Relaxed structures: ZrTi3Si4

Biaxial strain was applied to ZrTi3Si4 in the (001) plane. Positive strain is tensile. Indices refer to the conventional cell of the ordered crystal (Pm). The atoms and the rest of the lattice relaxed, so that the only stress is the imposed one.

ZrTi3Si4 (Pm), +1.2% biaxial strain in the (001) plane, relaxed in PBEsol (VASP):
{"group": "Pm", "cell": {"a": 5.117, "b": 3.706, "c": 6.527, "beta": 90.7}, "sites": [["Si", "1a", 0.1489, 0, 0.4512], ["Si", "1a", 0.3579, 0, 0.9606], ["Si", "1b", 0.6375, 0.5, 0.0563], ["Si", "1b", 0.8568, 0.5, 0.5309], ["Ti", "1a", 0.6268, 0, 0.3264], ["Ti", "1b", 0.1291, 0.5, 0.1754], ["Ti", "1b", 0.3734, 0.5, 0.6738], ["Zr", "1a", 0.8695, 0, 0.8254]]}

ZrTi3Si4 (Pm), +2.4% biaxial strain in the (001) plane, relaxed in PBEsol (VASP):
{"group": "Pm", "cell": {"a": 5.178, "b": 3.75, "c": 6.464, "beta": 90.74}, "sites": [["Si", "1a", 0.148, 0, 0.4508], ["Si", "1a", 0.3588, 0, 0.9598], ["Si", "1b", 0.6363, 0.5, 0.0566], ["Si", "1b", 0.8579, 0.5, 0.5312], ["Ti", "1a", 0.6265, 0, 0.3282], ["Ti", "1b", 0.1297, 0.5, 0.1739], ["Ti", "1b", 0.3732, 0.5, 0.6724], ["Zr", "1a", 0.8695, 0, 0.8272]]}

ZrTi3Si4 (Pm), +3.6% biaxial strain in the (001) plane, relaxed in PBEsol (VASP):
{"group": "Pm", "cell": {"a": 5.238, "b": 3.794, "c": 6.402, "beta": 90.77}, "sites": [["Si", "1a", 0.1472, 0, 0.4503], ["Si", "1a", 0.3596, 0, 0.959], ["Si", "1b", 0.6352, 0.5, 0.0569], ["Si", "1b", 0.859, 0.5, 0.5313], ["Ti", "1a", 0.6261, 0, 0.3301], ["Ti", "1b", 0.1304, 0.5, 0.1723], ["Ti", "1b", 0.3729, 0.5, 0.6709], ["Zr", "1a", 0.8695, 0, 0.8291]]}

ZrTi3Si4 (Pm), +3.6% biaxial strain in the (001) plane, other dimensions held, relaxed in PBEsol (VASP):
{"group": "Pm", "cell": {"a": 5.238, "b": 3.794, "c": 6.594, "beta": 90.69}, "sites": [["Si", "1a", 0.1484, 0, 0.4512], ["Si", "1a", 0.3584, 0, 0.9601], ["Si", "1b", 0.6369, 0.5, 0.0558], ["Si", "1b", 0.8573, 0.5, 0.5314], ["Ti", "1a", 0.6272, 0, 0.3268], ["Ti", "1b", 0.1297, 0.5, 0.175], ["Ti", "1b", 0.3727, 0.5, 0.6734], ["Zr", "1a", 0.8694, 0, 0.8262]]}
